Crystal record: LaMgAg2In2 (P-3m1)

LaMgAg2In2 was built from SrMgAg2In2 (P-3m1) by replacing Sr by La.

How was it computed?
Structure relaxed by r2SCAN in a DFT program. Relaxed separately: the hybrid HSE06.

Computing times, on virtual CPUs of a shared AMD EPYC server
Method | k-points | One run
r2SCAN | 9×9×5 | 40 s on 1 CPU
r2SCAN+SOC | 9×9×5 | 55 s on 2 CPUs
HSE06 | 7×7×4 | 35 s on 4 CPUs
HISS | 7×7×4 | 44 s on 4 CPUs
One run is the wall time to compute the 6-atom cell from scratch, at fixed geometry with those k-points, plus any analysis of its bands, orbitals and charges, which differs between methods.

The plasma energy is the unscreened one, from the bands' slopes on the Fermi surface, which was sampled on a fine grid of its own, and not on the k-mesh. It is not the plasmon's energy, which is shifted by transitions between bands. Among metals that have been measured, Drude fits to optical data mostly come within 10% of such values for simple and noble metals. They are up to about 40% lower for transition metals and their compounds, and lower still for strongly correlated ones. The mean over directions is a root mean square. The resistivity is only the part that phonons cause in a perfect, ordered crystal, by the Boltzmann equation with harmonic phonons and no thermal expansion. In tests, half of 74 compounds measured 1.1 to 2 times r2SCAN's value, or 1.2 to 2.1 times PBEsol's, in part from their defects. A quarter measured more, carbides often several times as much, and a few about a third less than was computed. The mean over directions is the inverse of the mean conductivity, and is near a polycrystal's value. HSE06 tends to make a metal's bands too wide and its moments too large, so a GGA is often nearer to measurement.

Where are the atoms?
data_LaMgAg2In2
_symmetry_space_group_name_H-M 'P-3m1'
_symmetry_Int_Tables_number 164
_cell_length_a 4.715
_cell_length_b 4.715
_cell_length_c 7.436
_cell_angle_alpha 90
_cell_angle_beta 90
_cell_angle_gamma 120
loop_
_atom_site_label
_atom_site_fract_x
_atom_site_fract_y
_atom_site_fract_z
Mg1 0 0 0.5
La1 0 0 0
Ag1 0.3333 0.6667 0.3277
In1 0.6667 0.3333 0.2682

What does the calculation predict?
Property | Method and value
Formation energy (eV/atom) | r2SCAN gives −0.369, HSE06 gives −0.368
Volume per atom (Å³) | r2SCAN gives 23.86, HSE06 gives 24.09
Resistivity from phonons at 300 K (mean over directions), in μΩ cm | r2SCAN gives 33.9
Drude plasma energy (mean over directions), in eV | r2SCAN gives 4.75

It has no band gap in r2SCAN. It has none in HSE06 or HISS either.

What is known of its stability?
At 0 K, r2SCAN finds no imaginary vibration in a supercell of 108 atoms.